Li2MgBi (P4/mmm)

This crystal was modelled from LiBi (P4/mmm) by replacing 50% of the Bi by Mg in an ordered pattern.

How was it computed?
Structure relaxed by PBE in our DFT code. Relaxed separately: the machine-learned potential PET-OMAD-S and PBE+D3(BJ) (VASP).

Computing times, on virtual CPUs of a shared Intel Xeon (Granite Rapids) server
Method | k-points | One run
PBE (our DFT code) | 8×8×8 | 20 s on 1 CPU
PBE+D3(BJ) (VASP) | 8×8×8 | not given
r2SCAN (our DFT code) | 8×8×8 | 13 s on 1 CPU
PET-OMAD-S | n/a | under 1 s on 1 CPU
One run is the wall time to compute the 4-atom cell from scratch, at fixed geometry with those k-points, plus any analysis of its bands, orbitals and charges, which differs between methods.

The density of states is a broadened average over interpolated bands, and can be 20% or more from the value at the Fermi level itself. The Fermi velocity is from interpolated bands, which at times puts it 10 to 20% too low.

What does the calculation predict?
Property | PBE | PET-OMAD-S | PBE+D3(BJ)
Formation energy (eV/atom) | −0.352 | −0.366 | −0.383
Volume per atom (Å³) | 21.24 | 20.50 | 19.81
Bulk modulus (GPa) | 31 | 31 | n/a
Density of states at E_F (states/eV per atom) | 0.25 | n/a | 0.24
Shear modulus (GPa) | 24 | 28 | n/a
Debye temperature from elasticity (K) | 266 | 283 | n/a
Highest phonon at Γ (cm⁻¹) | 302 | 311 | 329
Mean Fermi velocity (10⁵ m/s) | 8.3 | n/a | 8.4

It has no band gap in PBE, and the states at the Fermi level are mainly Bi p.

What is known of its stability?
At 0 K, PBE finds no imaginary vibration at the zone centre.

Where are the atoms?
The crystal is tetragonal (P4/mmm). Its primitive cell in extended XYZ format, in Å:
4
Lattice="3.1078 -3.1078 0 3.1078 3.1078 0 0 0 4.3982" pbc="T T T"
Li 1.554 1.554 2.199
Li 1.554 -1.554 2.199
Bi 0 0 0
Mg 3.108 0 0